Computed properties of Ni3Al5 (C2/m)

The starting structure is that of Al (Fm-3m), with 3/8 of the Al replaced by Ni in one ordered arrangement.

Structure relaxed by PBEsol in a DFT program. Relaxed separately: the machine-learned potential MACE-MPA-0.

Computing times, on virtual CPUs of a shared Intel Xeon (Granite Rapids) server
Method | k-points | One run
PBEsol | 9×9×10 | 74 s on 4 CPUs
r2SCAN | 9×9×10 | 3.8 min on 1 CPU
MACE-MPA-0 | n/a | under 1 s on 1 CPU
One run is the wall time to compute the 8-atom cell from scratch, at fixed geometry with those k-points, plus any analysis of its bands, orbitals and charges, which differs between methods.

The density of states is a broadened average over interpolated bands, and can be 20% or more from the value at the Fermi level itself. The properties listed below are for a state with no moment on Ni.

The crystal is monoclinic (C2/m). Its primitive cell in POSCAR format:
Ni3Al5
1.0
4.6595 -2.7078 -0.0307
4.6595 2.7078 -0.0307
-1.5813 0 4.1047
Al Ni
5 3
Direct
0.5 0.5 0
0.7609 0.2391 0.5
0.2391 0.7609 0.5
0.2439 0.2439 0.469
0.7561 0.7561 0.531
0 0 0
0.5 0 0
0 0.5 0

Method | Formation energy (eV/atom) | Bulk modulus (GPa) | Density of states within 0.4 eV of E_F (states/eV per atom)
PBEsol | −0.331 | n/a | 0.40
MACE-MPA-0 | −0.337 | 131 | n/a

The force field EAM disagrees on the bulk modulus, giving 87 GPa.

At 0 K, PBEsol finds no imaginary vibration at the zone centre.